Computed properties of Ni2Pd (P2/m)

Ni2Pd was derived from Co2Cu (P2/m; itself made from Co by substitution) by replacing Co by Ni, then replacing Cu by Pd.

How was it computed?
We optimised the atoms and lattice with plane-wave PBEsol in VASP, keeping the symmetry. We then ran r2SCAN (VASP) and TM (VASP) on the result. For comparison we relaxed it with the machine-learned potential MACE-MPA-0.

Computing times, on virtual CPUs of a shared Intel Xeon server
Method | k-points | One run
PBEsol (VASP) | 10×16×7 | not given
r2SCAN (VASP) | 10×16×7 | not given
TM (VASP) | 10×16×7 | not given
MACE-MPA-0 | n/a | under 1 s on 1 CPU
PBEsol+DMFT (w2dynamics) | 14×8×6 | 17 min on 16 CPUs
One run is the wall time to compute the 6-atom cell from scratch, at fixed geometry with those k-points, plus any analysis of its bands, orbitals and charges, which differs between methods. DMFT's k-points and times are for primitive cells, which can have fewer atoms, and one run covers its bands and all the iterations of its loop.

TM is Tao and Mo's meta-GGA, which comes from an expansion of the density matrix. The density of states is a broadened average over interpolated bands, and can be 20% or more from the value at the Fermi level itself. The spins were started parallel, and another order may lie lower.

Where are the atoms?
The crystal is monoclinic (P2/m). Its primitive cell in JSON:
{"lattice_angstrom": [[4.3825, 0.0, 0.1032], [0.0, 2.6072, 0.0], [0.1459, 0.0, 6.2614]], "species": ["Ni", "Ni", "Ni", "Ni", "Pd", "Pd"], "fractional": [[0.8181, 0.0, 0.8141], [0.1819, 0.0, 0.1859], [0.5, 0.0, 0.5], [0.0, 0.5, 0.5], [0.312, 0.5, 0.8348], [0.688, 0.5, 0.1652]]}

What is known of its stability?
At 0 K, MACE-MPA-0 finds no imaginary vibration in a supercell of 48 atoms. In PBEsol it is unstable against its elements.

What does the calculation predict?
Property | Method and value
Formation energy (eV/atom) | PBEsol gives 0.047, MACE-MPA-0 gives 0.045
Spin moment per atom (μB) | PBEsol gives 0.56, r2SCAN gives 0.65, TM gives 0.59
Volume per atom (Å³) | PBEsol gives 11.92, MACE-MPA-0 gives 12.52
Bulk modulus (GPa) | MACE-MPA-0 gives 187
Density of states at E_F (states/eV per atom) | PBEsol gives 1.63, r2SCAN gives 0.99, TM gives 1.37

It has no band gap in PBEsol, and the states at the Fermi level are mainly Ni d. Dynamical mean-field theory (PBEsol+DMFT in w2dynamics; U = 8.5 eV and J = 0.93 eV on Ni d; U = 5.1 eV and J = 0.7 eV on Pd d) describes the paramagnet at 600 K. Such results depend on U and J. The paramagnet is a Fermi liquid. It has a mass enhancement of 2.7 and no large unscreened d moment.